Relaxed structures: LuCoGa5

A uniaxial stress strained LuCoGa5 along [110]. Positive strain is tensile. Indices refer to the conventional cell of the ordered crystal (P4/mmm). The atoms and the rest of the lattice relaxed, so that the only stress is the imposed one.

LuCoGa5 (P4/mmm), -1.6% uniaxial strain along [110], relaxed in r2SCAN (VASP):
{"group": "Cmmm", "cell": {"a": 5.77, "b": 5.895, "c": 6.694}, "sites": [["Co", "2d", 0, 0, 0.5], ["Ga", "2b", 0, 0.5, 0], ["Ga", "8m", 0.25, 0.25, 0.3091], ["Lu", "2a", 0, 0, 0]]}

LuCoGa5 (P4/mmm), -1.6% uniaxial strain along [110], relaxed in PBEsol (GPAW):
{"group": "Cmmm", "cell": {"a": 5.743, "b": 5.869, "c": 6.688}, "sites": [["Co", "2d", 0, 0, 0.5], ["Ga", "2b", 0, 0.5, 0], ["Ga", "8m", 0.25, 0.25, 0.3072], ["Lu", "2a", 0, 0, 0]]}

LuCoGa5 (P4/mmm), -0.8% uniaxial strain along [110], relaxed in r2SCAN (VASP):
{"group": "Cmmm", "cell": {"a": 5.817, "b": 5.88, "c": 6.684}, "sites": [["Co", "2d", 0, 0, 0.5], ["Ga", "2b", 0, 0.5, 0], ["Ga", "8m", 0.25, 0.25, 0.3091], ["Lu", "2a", 0, 0, 0]]}

LuCoGa5 (P4/mmm), -0.8% uniaxial strain along [110], relaxed in PBEsol (GPAW):
{"group": "Cmmm", "cell": {"a": 5.79, "b": 5.853, "c": 6.677}, "sites": [["Co", "2d", 0, 0, 0.5], ["Ga", "2b", 0, 0.5, 0], ["Ga", "8m", 0.25, 0.25, 0.3072], ["Lu", "2a", 0, 0, 0]]}

LuCoGa5 (P4/mmm), +0.8% uniaxial strain along [110], relaxed in r2SCAN (VASP):
{"group": "Cmmm", "cell": {"a": 5.849, "b": 5.911, "c": 6.661}, "sites": [["Co", "2d", 0, 0, 0.5], ["Ga", "2b", 0, 0.5, 0], ["Ga", "8m", 0.25, 0.25, 0.3089], ["Lu", "2a", 0, 0, 0]]}

LuCoGa5 (P4/mmm), +0.8% uniaxial strain along [110], relaxed in PBEsol (GPAW):
{"group": "Cmmm", "cell": {"a": 5.821, "b": 5.883, "c": 6.655}, "sites": [["Co", "2d", 0, 0, 0.5], ["Ga", "2b", 0, 0.5, 0], ["Ga", "8m", 0.25, 0.25, 0.3072], ["Lu", "2a", 0, 0, 0]]}

LuCoGa5 (P4/mmm), +1.6% uniaxial strain along [110], relaxed in r2SCAN (VASP):
{"group": "Cmmm", "cell": {"a": 5.831, "b": 5.958, "c": 6.65}, "sites": [["Co", "2d", 0, 0, 0.5], ["Ga", "2b", 0, 0.5, 0], ["Ga", "8m", 0.25, 0.25, 0.3089], ["Lu", "2a", 0, 0, 0]]}

LuCoGa5 (P4/mmm), +1.6% uniaxial strain along [110], relaxed in PBEsol (GPAW):
{"group": "Cmmm", "cell": {"a": 5.806, "b": 5.93, "c": 6.643}, "sites": [["Co", "2d", 0, 0, 0.5], ["Ga", "2b", 0, 0.5, 0], ["Ga", "8m", 0.25, 0.25, 0.3071], ["Lu", "2a", 0, 0, 0]]}

LuCoGa5 (P4/mmm), +1.6% uniaxial strain along [110], other dimensions held, relaxed in r2SCAN (VASP):
{"group": "Cmmm", "cell": {"a": 5.864, "b": 5.958, "c": 6.673}, "sites": [["Co", "2d", 0, 0, 0.5], ["Ga", "2b", 0, 0.5, 0], ["Ga", "8m", 0.25, 0.25, 0.3092], ["Lu", "2a", 0, 0, 0]]}

LuCoGa5 (P4/mmm), +1.6% uniaxial strain along [110], other dimensions held, relaxed in PBEsol (GPAW):
{"group": "Cmmm", "cell": {"a": 5.837, "b": 5.93, "c": 6.666}, "sites": [["Co", "2d", 0, 0, 0.5], ["Ga", "2b", 0, 0.5, 0], ["Ga", "8m", 0.25, 0.25, 0.3074], ["Lu", "2a", 0, 0, 0]]}
